Relaxed structures: LaSbRu2O6

In LaSbRu2O6, every Ru atom was replaced by Al, Ti or Fe. Each began in the structure of LaSbRu2O6, and the atoms and the lattice relaxed within its symmetry.

LaSbRu2O6 (R3), relaxed in PBEsol (SIESTA):
{"group": "R3", "cell": {"a": 5.694, "c": 12.729}, "sites": [["La", "3a", 0, 0, 0.4725], ["O", "9b", 0.0798, 0.343, 0.3004], ["O", "9b", 0.0991, 0.7245, 0.7838], ["Ru", "3a", 0, 0, 0.2211], ["Ru", "3a", 0, 0, 0.7263], ["Sb", "3a", 0, 0, 0.9813]]}

LaSbAl2O6 (R3), unstable to distortion according to a learned potential, relaxed in PBEsol (SIESTA):
{"group": "R3", "cell": {"a": 5.359, "c": 13.133}, "sites": [["Al", "3a", 0, 0, 0.287], ["Al", "3a", 0, 0, 0.7803], ["La", "3a", 0, 0, 0.5302], ["O", "9b", 0.0006, 0.4559, 0.0368], ["O", "9b", 0.0143, 0.5437, 0.5437], ["Sb", "3a", 0, 0, 0.0072]]}

LaSbFe2O6 (R3), spin-polarized, relaxed in PBEsol (SIESTA):
{"group": "R3", "cell": {"a": 5.444, "c": 13.333}, "sites": [["Fe", "3a", 0, 0, 0.2233], ["Fe", "3a", 0, 0, 0.7105], ["La", "3a", 0, 0, 0.4721], ["O", "9b", 0.1168, 0.3429, 0.2982], ["O", "9b", 0.1236, 0.7767, 0.7853], ["Sb", "3a", 0, 0, 0.9974]]}

LaSbAl2O6 (R3), held on the lattice of LaSbRu2O6, relaxed in PBE (VASP):
{"group": "R3", "cell": {"a": 5.72, "c": 13.149}, "sites": [["Al", "3a", 0, 0, 0.2261], ["Al", "3a", 0, 0, 0.7101], ["La", "3a", 0, 0, 0.4741], ["O", "9b", 0.1253, 0.3357, 0.2943], ["O", "9b", 0.1312, 0.7733, 0.7851], ["Sb", "3a", 0, 0, 0.0054]]}

LaSbAl2O6 (R3), held on the lattice of LaSbRu2O6, relaxed in PBEsol (SIESTA):
{"group": "R3", "cell": {"a": 5.694, "c": 12.728}, "sites": [["Al", "3a", 0, 0, 0.2215], ["Al", "3a", 0, 0, 0.7138], ["La", "3a", 0, 0, 0.4686], ["O", "9b", 0.0005, 0.447, 0.9638], ["O", "9b", 0.1252, 0.7684, 0.7879], ["Sb", "3a", 0, 0, 0.9946]]}
